Relaxed structures: KBr3

In KBr3, every K atom was replaced by Rb or Cs. Each began in the structure of KBr3, and the atoms and the lattice relaxed within its symmetry.

KBr3 (R-3m), relaxed in HSE06 (VASP):
{"group": "R-3m", "cell": {"a": 5.346, "c": 23.341}, "sites": [["Br", "3b", 0, 0, 0.5], ["Br", "6c", 0, 0, 0.3914], ["K", "3a", 0, 0, 0]]}

KBr3 (R-3m), relaxed in PBEsol (GPAW):
{"group": "R-3m", "cell": {"a": 5.294, "c": 22.753}, "sites": [["Br", "3b", 0, 0, 0.5], ["Br", "6c", 0, 0, 0.3881], ["K", "3a", 0, 0, 0]]}

KBr3 (R-3m), relaxed in LDA (VASP):
{"group": "R-3m", "cell": {"a": 5.112, "c": 22.497}, "sites": [["Br", "3b", 0, 0, 0.5], ["Br", "6c", 0, 0, 0.3876], ["K", "3a", 0, 0, 0]]}

KBr3 (R-3m), relaxed in TM (VASP):
{"group": "R-3m", "cell": {"a": 5.204, "c": 23.3}, "sites": [["Br", "3b", 0, 0, 0.5], ["Br", "6c", 0, 0, 0.3902], ["K", "3a", 0, 0, 0]]}

KBr3 (R-3m), relaxed in MS2 (GPAW):
{"group": "R-3m", "cell": {"a": 5.286, "c": 23.37}, "sites": [["Br", "3b", 0, 0, 0.5], ["Br", "6c", 0, 0, 0.3906], ["K", "3a", 0, 0, 0]]}

KBr3 (R-3m), relaxed in r2SCAN0 (VASP):
{"group": "R-3m", "cell": {"a": 5.253, "c": 23.318}, "sites": [["Br", "3b", 0, 0, 0.5], ["Br", "6c", 0, 0, 0.3916], ["K", "3a", 0, 0, 0]]}

KBr3 (R-3m), relaxed in WC (SIESTA):
{"group": "R-3m", "cell": {"a": 5.211, "c": 22.442}, "sites": [["Br", "3b", 0, 0, 0.5], ["Br", "6c", 0, 0, 0.3861], ["K", "3a", 0, 0, 0]]}

RbBr3 (R-3m), relaxed in HSE06 (VASP):
{"group": "R-3m", "cell": {"a": 5.646, "c": 23.23}, "sites": [["Br", "3b", 0, 0, 0.5], ["Br", "6c", 0, 0, 0.3909], ["Rb", "3a", 0, 0, 0]]}

RbBr3 (R-3m), relaxed in PBEsol (GPAW):
{"group": "R-3m", "cell": {"a": 5.602, "c": 22.536}, "sites": [["Br", "3b", 0, 0, 0.5], ["Br", "6c", 0, 0, 0.3869], ["Rb", "3a", 0, 0, 0]]}

RbBr3 (R-3m), relaxed in r2SCAN (VASP):
{"group": "R-3m", "cell": {"a": 5.627, "c": 23.018}, "sites": [["Br", "3b", 0, 0, 0.5], ["Br", "6c", 0, 0, 0.3887], ["Rb", "3a", 0, 0, 0]]}

RbBr3 (R-3m), relaxed in TM (VASP):
{"group": "R-3m", "cell": {"a": 5.582, "c": 22.764}, "sites": [["Br", "3b", 0, 0, 0.5], ["Br", "6c", 0, 0, 0.3875], ["Rb", "3a", 0, 0, 0]]}

RbBr3 (R-3m), relaxed in MS2 (GPAW):
{"group": "R-3m", "cell": {"a": 5.638, "c": 23.117}, "sites": [["Br", "3b", 0, 0, 0.5], ["Br", "6c", 0, 0, 0.3893], ["Rb", "3a", 0, 0, 0]]}

RbBr3 (R-3m), relaxed in r2SCAN0 (VASP):
{"group": "R-3m", "cell": {"a": 5.589, "c": 23.026}, "sites": [["Br", "3b", 0, 0, 0.5], ["Br", "6c", 0, 0, 0.3902], ["Rb", "3a", 0, 0, 0]]}

RbBr3 (R-3m), relaxed in WC (SIESTA):
{"group": "R-3m", "cell": {"a": 5.553, "c": 21.796}, "sites": [["Br", "3b", 0, 0, 0.5], ["Br", "6c", 0, 0, 0.3826], ["Rb", "3a", 0, 0, 0]]}

CsBr3 (R-3m), unstable to distortion according to a learned potential, relaxed in HSE06 (VASP):
{"group": "R-3m", "cell": {"a": 5.999, "c": 23.101}, "sites": [["Br", "3b", 0, 0, 0.5], ["Br", "6c", 0, 0, 0.3902], ["Cs", "3a", 0, 0, 0]]}

CsBr3 (R-3m), unstable to distortion according to a learned potential, relaxed in PBEsol (GPAW):
{"group": "R-3m", "cell": {"a": 5.932, "c": 22.321}, "sites": [["Br", "3b", 0, 0, 0.5], ["Br", "6c", 0, 0, 0.3857], ["Cs", "3a", 0, 0, 0]]}

CsBr3 (R-3m), unstable to distortion according to a learned potential, relaxed in r2SCAN (VASP):
{"group": "R-3m", "cell": {"a": 6.035, "c": 22.536}, "sites": [["Br", "3b", 0, 0, 0.5], ["Br", "6c", 0, 0, 0.3863], ["Cs", "3a", 0, 0, 0]]}

CsBr3 (R-3m), unstable to distortion according to a learned potential, relaxed in LDA (VASP):
{"group": "R-3m", "cell": {"a": 5.813, "c": 21.467}, "sites": [["Br", "3b", 0, 0, 0.5], ["Br", "6c", 0, 0, 0.3821], ["Cs", "3a", 0, 0, 0]]}

CsBr3 (R-3m), unstable to distortion according to a learned potential, relaxed in TM (VASP):
{"group": "R-3m", "cell": {"a": 6.002, "c": 22.061}, "sites": [["Br", "3b", 0, 0, 0.5], ["Br", "6c", 0, 0, 0.3838], ["Cs", "3a", 0, 0, 0]]}

CsBr3 (R-3m), unstable to distortion according to a learned potential, relaxed in MS2 (GPAW):
{"group": "R-3m", "cell": {"a": 6.02, "c": 22.803}, "sites": [["Br", "3b", 0, 0, 0.5], ["Br", "6c", 0, 0, 0.3877], ["Cs", "3a", 0, 0, 0]]}

CsBr3 (R-3m), unstable to distortion according to a learned potential, relaxed in r2SCAN0 (VASP):
{"group": "R-3m", "cell": {"a": 5.983, "c": 22.652}, "sites": [["Br", "3b", 0, 0, 0.5], ["Br", "6c", 0, 0, 0.3883], ["Cs", "3a", 0, 0, 0]]}

CsBr3 (R-3m), unstable to distortion according to a learned potential, relaxed in WC (SIESTA) (doubtful: it relaxed to a cell whose proportions differ from the given one's by over 8%):
{"group": "R-3m", "cell": {"a": 5.923, "c": 20.916}, "sites": [["Br", "3b", 0, 0, 0.5], ["Br", "6c", 0, 0, 0.3776], ["Cs", "3a", 0, 0, 0]]}

RbBr3 (R-3m), held on the lattice of KBr3, relaxed in HSE06 (VASP):
{"group": "R-3m", "cell": {"a": 5.346, "c": 23.346}, "sites": [["Br", "3b", 0, 0, 0.5], ["Br", "6c", 0, 0, 0.3921], ["Rb", "3a", 0, 0, 0]]}

RbBr3 (R-3m), held on the lattice of KBr3, relaxed in PBEsol (GPAW):
{"group": "R-3m", "cell": {"a": 5.294, "c": 22.753}, "sites": [["Br", "3b", 0, 0, 0.5], ["Br", "6c", 0, 0, 0.3888], ["Rb", "3a", 0, 0, 0]]}

RbBr3 (R-3m), held on the lattice of KBr3, relaxed in r2SCAN (VASP):
{"group": "R-3m", "cell": {"a": 5.28, "c": 23.356}, "sites": [["Br", "3b", 0, 0, 0.5], ["Br", "6c", 0, 0, 0.3914], ["Rb", "3a", 0, 0, 0]]}

RbBr3 (R-3m), held on the lattice of KBr3, relaxed in TM (VASP):
{"group": "R-3m", "cell": {"a": 5.204, "c": 23.299}, "sites": [["Br", "3b", 0, 0, 0.5], ["Br", "6c", 0, 0, 0.3912], ["Rb", "3a", 0, 0, 0]]}

RbBr3 (R-3m), held on the lattice of KBr3, relaxed in MS2 (GPAW):
{"group": "R-3m", "cell": {"a": 5.286, "c": 23.37}, "sites": [["Br", "3b", 0, 0, 0.5], ["Br", "6c", 0, 0, 0.3915], ["Rb", "3a", 0, 0, 0]]}

RbBr3 (R-3m), held on the lattice of KBr3, relaxed in r2SCAN0 (VASP):
{"group": "R-3m", "cell": {"a": 5.253, "c": 23.317}, "sites": [["Br", "3b", 0, 0, 0.5], ["Br", "6c", 0, 0, 0.3924], ["Rb", "3a", 0, 0, 0]]}

RbBr3 (R-3m), held on the lattice of KBr3, relaxed in WC (SIESTA):
{"group": "R-3m", "cell": {"a": 5.211, "c": 22.442}, "sites": [["Br", "3b", 0, 0, 0.5], ["Br", "6c", 0, 0, 0.3869], ["Rb", "3a", 0, 0, 0]]}
